Relaxed structures: CaGaGeH

Films of CaGaGeH with (11-20) faces were cut to different thicknesses. Each has the bulk's composition, and bare surfaces. The in-plane lattice was held at the bulk's, and all atoms relaxed.

The (11-20) surface of CaGaGeH (P3m1), 4.2 Å film, relaxed in PBE (GPAW):
8
Lattice="4.8088 0 0 0 7.2135 0 0 0 15.0831" pbc="T T F"
H 3.844 3.033 5.41
Ge 2.395 6.283 6.4
Ga 2.802 3.784 6.542
Ca 0.186 1.328 6.592
Ga 2.802 0.177 8.541
Ca 0.186 4.935 8.491
Ge 2.395 2.676 8.683
H 3.844 6.639 9.673

The (11-20) surface of CaGaGeH (P3m1), 6.2 Å film, relaxed in PBE (GPAW):
12
Lattice="4.8088 0 0 0 7.2135 0 0 0 17.1663" pbc="T T F"
H 3.699 2.915 5.607
Ge 2.457 6.305 6.189
Ca 0.001 1.069 6.609
Ga 2.812 3.945 6.625
H 4.611 0.098 8.583
Ge 2.166 2.481 8.583
Ca 0.371 5.1 8.583
Ga 2.595 7.134 8.583
Ga 2.812 3.945 10.541
Ca 0.001 1.069 10.558
Ge 2.457 6.305 10.977
H 3.699 2.915 11.56

The (11-20) surface of CaGaGeH (P3m1), 8.3 Å film, relaxed in PBE (GPAW):
16
Lattice="4.8088 0 0 0 7.2135 0 0 0 19.2494" pbc="T T F"
H 3.714 2.904 5.387
Ge 2.366 6.269 6.278
Ga 2.887 3.902 6.468
Ca 4.752 1.032 6.618
Ge 2.2 2.483 8.382
Ga 2.611 7.182 8.617
H 4.521 0.075 8.716
Ca 0.212 5.007 8.685
H 4.521 3.682 10.534
Ca 0.212 1.4 10.565
Ga 2.611 3.575 10.632
Ge 2.2 6.09 10.868
Ca 4.752 4.639 12.631
Ga 2.887 0.295 12.781
Ge 2.366 2.662 12.972
H 3.714 6.511 13.863

The (11-20) surface of CaGaGeH (P3m1), 10.4 Å film, relaxed in PBE (GPAW):
20
Lattice="4.8088 0 0 0 7.2135 0 0 0 21.3326" pbc="T T F"
H 3.593 2.84 5.442
Ge 2.406 6.253 6.15
Ga 2.856 3.895 6.542
Ca 4.795 1.048 6.585
Ge 2.169 2.476 8.476
Ga 2.632 7.184 8.475
H 4.542 0.076 8.625
Ca 0.185 4.986 8.67
Ca 0.029 1.233 10.666
H 4.499 3.628 10.666
Ga 2.674 3.651 10.666
Ge 2.197 6.107 10.666
H 4.542 0.076 12.708
Ca 0.185 4.986 12.662
Ge 2.169 2.476 12.857
Ga 2.632 7.184 12.857
Ca 4.795 1.048 14.747
Ga 2.856 3.895 14.791
Ge 2.406 6.253 15.182
H 3.593 2.84 15.891
